Computed properties of PdPtH6 (R-3)

PdPtH6 was built from PdPtF6 (R-3) by replacing F by H.

Method
The DFT code relaxed the cell in r2SCAN, with the DFT code's soft PAW datasets, plane waves to 500 eV, Gaussian smearing of 0.1 eV. A copy was also relaxed with the hybrid HSE06 and PBEsol.

Computing times, on virtual CPUs of a shared AMD EPYC server
Method | k-points | One run
r2SCAN | 8×8×8 | 33 s on 1 CPU
PBEsol | 8×8×8 | 19 s on 1 CPU
r2SCAN+rVV10+SOC | 8×8×8 | 43 s on 1 CPU
HSE06 | 7×7×7 | 39 s on 2 CPUs
PBEsol+DMFT (w2dynamics) | 10×10×10 | not given
One run is the wall time to compute the 8-atom cell from scratch, at fixed geometry with those k-points, plus any analysis of its bands, orbitals and charges, which differs between methods. DMFT's k-points and times are for primitive cells, which can have fewer atoms, and one run covers its bands and all the iterations of its loop.

HSE06 tends to make a metal's bands too wide and its moments too large, so a GGA is often nearer to measurement. The density of states is a broadened average over interpolated bands, and can be 20% or more from the value at the Fermi level itself.

Properties
Property | Method and value
Formation energy (eV/atom) | r2SCAN gives 0.071, HSE06 gives 0.061, PBEsol gives 0.032
Volume per atom (Å³) | r2SCAN gives 8.54, HSE06 gives 8.71, PBEsol gives 8.12
Bulk modulus (GPa) | HSE06 gives 27, PBEsol gives 38
Density of states at E_F (states/eV per atom) | r2SCAN gives 0.12, HSE06 gives 0.11, PBEsol gives 0.13
Shear modulus (GPa) | HSE06 gives 19
Debye temperature from elasticity (K) | HSE06 gives 255

It has no band gap in r2SCAN. It has none in HSE06 either. Dynamical mean-field theory (PBEsol+DMFT in w2dynamics; U = 5.2 eV and J = 0.7 eV on Pd d) describes the paramagnet at 600 K. Such results depend on U and J. The paramagnet is a Fermi liquid. It has a mass enhancement of 1.0 and no large unscreened d moment.

Stability
At 0 K, r2SCAN finds no imaginary vibration at the zone centre, though the machine-learned potential PET-MAD-S 1.6 finds it unstable, with imaginary vibration in a supercell of 64 atoms (down to 26i cm⁻¹). In r2SCAN it is unstable against its elements.

Structure
The crystal is trigonal (R-3). Its primitive cell in extended XYZ format, in Å:
8
Lattice="2.268 1.3094 3.8357 -2.268 1.3094 3.8357 0 -2.6189 3.8357" pbc="T T T"
H 1.364 -0.213 6.703
H -1.364 0.213 4.805
H -0.866 -1.075 6.703
H 0.866 1.075 4.805
H -0.498 1.288 6.703
H 0.498 -1.288 4.805
Pd 0 0 0
Pt 0 0 5.754